Relaxed structures: TiN

In TiN, every Ti atom was replaced by Sc, Cr or Hf. Each began in the structure of TiN, and the atoms and the lattice relaxed within its symmetry.

HfN (Fm-3m), relaxed in r2SCAN+rVV10:
{"group": "Fm-3m", "cell": {"a": 4.515}, "sites": [["Hf", "4a", 0, 0, 0], ["N", "4b", 0, 0, 0.5]]}

ScN (Fm-3m), held on the lattice of TiN, relaxed in LDA:
{"group": "Fm-3m", "cell": {"a": 4.172}, "sites": [["N", "4b", 0, 0, 0.5], ["Sc", "4a", 0, 0, 0]]}

ScN (Fm-3m), held on the lattice of TiN, relaxed in r2SCAN+rVV10:
{"group": "Fm-3m", "cell": {"a": 4.225}, "sites": [["N", "4b", 0, 0, 0.5], ["Sc", "4a", 0, 0, 0]]}
